Relaxed structures: LiMnVO4

In LiMnVO4, a fraction x of the Mn atoms was replaced by Fe. Every composition used one cell of 14 atoms with 2 of these sites, and the atoms and the lattice relaxed.

LiMnVO4 (Cmcm), spin-polarized, not the ground state, relaxed in PBEsol:
{"group": "Cmcm", "cell": {"a": 5.711, "b": 8.54, "c": 6.264}, "sites": [["Li", "4c", 0, 0.1657, 0.75], ["Mn", "4b", 0, 0.5, 0], ["O", "8f", 0, 0.2619, 0.0287], ["O", "8g", 0.2427, 0.0199, 0.25], ["V", "4c", 0, 0.1457, 0.25]]}

Li2MnFeV2O8 (C2/m), spin-polarized, relaxed in r2SCAN:
{"group": "C2/m", "cell": {"a": 8.546, "b": 5.765, "c": 6.228, "beta": 90.22}, "sites": [["Fe", "2b", 0, 0.5, 0], ["Li", "4i", 0.163, 0, 0.2486], ["Mn", "2d", 0, 0.5, 0.5], ["O", "4i", 0.2342, 0.5, 0.0267], ["O", "4i", 0.2425, 0.5, 0.4723], ["O", "8j", 0.0204, 0.2374, 0.7527], ["V", "4i", 0.1464, 0, 0.7525]]}

LiFeVO4 (Cmcm), spin-polarized, relaxed in PBEsol:
{"group": "Cmcm", "cell": {"a": 5.672, "b": 8.523, "c": 6.074}, "sites": [["Fe", "4b", 0, 0.5, 0], ["Li", "4c", 0, 0.1623, 0.75], ["O", "8f", 0, 0.2674, 0.0256], ["O", "8g", 0.2427, 0.0193, 0.25], ["V", "4c", 0, 0.1479, 0.25]]}

LiFeVO4 (Cmcm), spin-polarized, relaxed in r2SCAN:
{"group": "Cmcm", "cell": {"a": 5.744, "b": 8.451, "c": 6.211}, "sites": [["Fe", "4b", 0, 0.5, 0], ["Li", "4c", 0, 0.1649, 0.75], ["O", "8f", 0, 0.265, 0.0267], ["O", "8g", 0.2379, 0.0194, 0.25], ["V", "4c", 0, 0.147, 0.25]]}
